Computed properties of La4GeP2Se (P-1)

This crystal was derived from La4GeP2Se (P2/m) by rearranging the P and Se atoms into a pattern of space group P-1.

Method
VASP relaxed the cell in r2SCAN, with PBE PAW potentials (P, Ge_d, Se, La), a 500 eV cutoff, Gaussian smearing of 0.1 eV. A copy was also relaxed with PBEsol (VASP).

Computing times, on virtual CPUs of a shared Intel Xeon server
Method | k-points | One run
r2SCAN (VASP) | 5×5×5 | 59 min on 16 CPUs
PBEsol (VASP) | 5×5×5 | 8.8 min on 16 CPUs
HSE06 (VASP) | 3×3×3 | 74 min on 16 CPUs
One run is the wall time to compute the 16-atom cell from scratch, at fixed geometry with those k-points, plus any analysis of its bands, orbitals and charges, which differs between methods.

The formation energy's elemental references include orthorhombic P. The density of states is a broadened average over interpolated bands, and can be 20% or more from the value at the Fermi level itself.

Structure
{"space_group": "P-1 (No. 2)", "abc_angstrom": [8.656, 8.67, 8.672], "angles": [60.09, 60.16, 60.1], "sites": [["P", "1e", 0.5, 0.5, 0], ["P", "1c", 0, 0.5, 0], ["P", "1g", 0, 0.5, 0.5], ["Se", "1h", 0.5, 0.5, 0.5], ["Ge", "1a", 0, 0, 0], ["Ge", "1d", 0.5, 0, 0], ["P", "1b", 0, 0, 0.5], ["Se", "1f", 0.5, 0, 0.5], ["La", "2i", 0.2447, 0.2555, 0.247], ["La", "2i", 0.7594, 0.2507, 0.2403], ["La", "2i", 0.2455, 0.7504, 0.2499], ["La", "2i", 0.2412, 0.2528, 0.7559]]}

Stability
At 0 K, the machine-learned potential PET-OMat-S finds no imaginary vibration at the zone centre. In r2SCAN another ordering, of space group P2/m, lies 8 meV/atom lower.

Properties
Property | Method and value
Formation energy (eV/atom) | r2SCAN gives −1.758, PBEsol gives −1.505
Volume per atom (Å³) | r2SCAN gives 28.83, PBEsol gives 27.53
Density of states within 0.4 eV of E_F (states/eV per atom) | r2SCAN gives 0.27, PBEsol gives 0.36

It has no band gap in r2SCAN, and the states at the Fermi level are mainly La d and Ge p. PBEsol in the program GPAW has no result, as it didn't converge within the allowed steps.